Relaxed structures: CdSnZn2Te4

Biaxial strain was applied to CdSnZn2Te4 in the (001) plane. Positive strain is tensile. The atoms and the rest of the lattice relaxed, so that the only stress is the imposed one.

CdSnZn2Te4 (I-4), relaxed in HSE06 (VASP):
{"group": "I-4", "cell": {"a": 6.579, "c": 12.701}, "sites": [["Cd", "2d", 0, 0.5, 0.75], ["Sn", "2b", 0, 0, 0.5], ["Te", "8g", 0.211, 0.7657, 0.132], ["Zn", "2a", 0, 0, 0], ["Zn", "2c", 0, 0.5, 0.25]]}

CdSnZn2Te4 (I-4), -0.75% biaxial strain in the (001) plane, relaxed in HSE06 (VASP):
{"group": "I-4", "cell": {"a": 6.53, "c": 12.844}, "sites": [["Cd", "2d", 0, 0.5, 0.75], ["Sn", "2b", 0, 0, 0.5], ["Te", "8g", 0.2109, 0.7657, 0.1321], ["Zn", "2a", 0, 0, 0], ["Zn", "2c", 0, 0.5, 0.25]]}

CdSnZn2Te4 (I-4), -0.75% biaxial strain in the (001) plane, relaxed in PBEsol (VASP):
{"group": "I-4", "cell": {"a": 6.465, "c": 12.657}, "sites": [["Cd", "2d", 0, 0.5, 0.75], ["Sn", "2b", 0, 0, 0.5], ["Te", "8g", 0.2095, 0.766, 0.1323], ["Zn", "2a", 0, 0, 0], ["Zn", "2c", 0, 0.5, 0.25]]}

CdSnZn2Te4 (I-4), -0.75% biaxial strain in the (001) plane, relaxed in r2SCAN (VASP):
{"group": "I-4", "cell": {"a": 6.535, "c": 12.713}, "sites": [["Cd", "2d", 0, 0.5, 0.75], ["Sn", "2b", 0, 0, 0.5], ["Te", "8g", 0.2089, 0.7658, 0.1321], ["Zn", "2a", 0, 0, 0], ["Zn", "2c", 0, 0.5, 0.25]]}

CdSnZn2Te4 (I-4), +0.75% biaxial strain in the (001) plane, relaxed in HSE06 (VASP):
{"group": "I-4", "cell": {"a": 6.629, "c": 12.559}, "sites": [["Cd", "2d", 0, 0.5, 0.75], ["Sn", "2b", 0, 0, 0.5], ["Te", "8g", 0.2111, 0.7657, 0.132], ["Zn", "2a", 0, 0, 0], ["Zn", "2c", 0, 0.5, 0.25]]}

CdSnZn2Te4 (I-4), +0.75% biaxial strain in the (001) plane, relaxed in PBEsol (VASP):
{"group": "I-4", "cell": {"a": 6.563, "c": 12.357}, "sites": [["Cd", "2d", 0, 0.5, 0.75], ["Sn", "2b", 0, 0, 0.5], ["Te", "8g", 0.2098, 0.766, 0.1322], ["Zn", "2a", 0, 0, 0], ["Zn", "2c", 0, 0.5, 0.25]]}

CdSnZn2Te4 (I-4), +0.75% biaxial strain in the (001) plane, relaxed in r2SCAN (VASP):
{"group": "I-4", "cell": {"a": 6.634, "c": 12.422}, "sites": [["Cd", "2d", 0, 0.5, 0.75], ["Sn", "2b", 0, 0, 0.5], ["Te", "8g", 0.2091, 0.7658, 0.1321], ["Zn", "2a", 0, 0, 0], ["Zn", "2c", 0, 0.5, 0.25]]}

CdSnZn2Te4 (I-4), +1.5% biaxial strain in the (001) plane, relaxed in HSE06 (VASP):
{"group": "I-4", "cell": {"a": 6.678, "c": 12.411}, "sites": [["Cd", "2d", 0, 0.5, 0.75], ["Sn", "2b", 0, 0, 0.5], ["Te", "8g", 0.2113, 0.7657, 0.132], ["Zn", "2a", 0, 0, 0], ["Zn", "2c", 0, 0.5, 0.25]]}

CdSnZn2Te4 (I-4), +1.5% biaxial strain in the (001) plane, relaxed in PBEsol (VASP):
{"group": "I-4", "cell": {"a": 6.612, "c": 12.199}, "sites": [["Cd", "2d", 0, 0.5, 0.75], ["Sn", "2b", 0, 0, 0.5], ["Te", "8g", 0.2099, 0.766, 0.1322], ["Zn", "2a", 0, 0, 0], ["Zn", "2c", 0, 0.5, 0.25]]}

CdSnZn2Te4 (I-4), +1.5% biaxial strain in the (001) plane, relaxed in r2SCAN (VASP):
{"group": "I-4", "cell": {"a": 6.683, "c": 12.264}, "sites": [["Cd", "2d", 0, 0.5, 0.75], ["Sn", "2b", 0, 0, 0.5], ["Te", "8g", 0.2093, 0.7658, 0.1321], ["Zn", "2a", 0, 0, 0], ["Zn", "2c", 0, 0.5, 0.25]]}

CdSnZn2Te4 (I-4), +1.5% biaxial strain in the (001) plane, other dimensions held, relaxed in HSE06 (VASP):
{"group": "I-4", "cell": {"a": 6.678, "c": 12.701}, "sites": [["Cd", "2d", 0, 0.5, 0.75], ["Sn", "2b", 0, 0, 0.5], ["Te", "8g", 0.2115, 0.7655, 0.1319], ["Zn", "2a", 0, 0, 0], ["Zn", "2c", 0, 0.5, 0.25]]}

CdSnZn2Te4 (I-4), +1.5% biaxial strain in the (001) plane, other dimensions held, relaxed in PBEsol (VASP):
{"group": "I-4", "cell": {"a": 6.612, "c": 12.509}, "sites": [["Cd", "2d", 0, 0.5, 0.75], ["Sn", "2b", 0, 0, 0.5], ["Te", "8g", 0.2101, 0.7658, 0.1321], ["Zn", "2a", 0, 0, 0], ["Zn", "2c", 0, 0.5, 0.25]]}

CdSnZn2Te4 (I-4), +1.5% biaxial strain in the (001) plane, other dimensions held, relaxed in r2SCAN (VASP):
{"group": "I-4", "cell": {"a": 6.683, "c": 12.565}, "sites": [["Cd", "2d", 0, 0.5, 0.75], ["Sn", "2b", 0, 0, 0.5], ["Te", "8g", 0.2094, 0.7657, 0.1319], ["Zn", "2a", 0, 0, 0], ["Zn", "2c", 0, 0.5, 0.25]]}
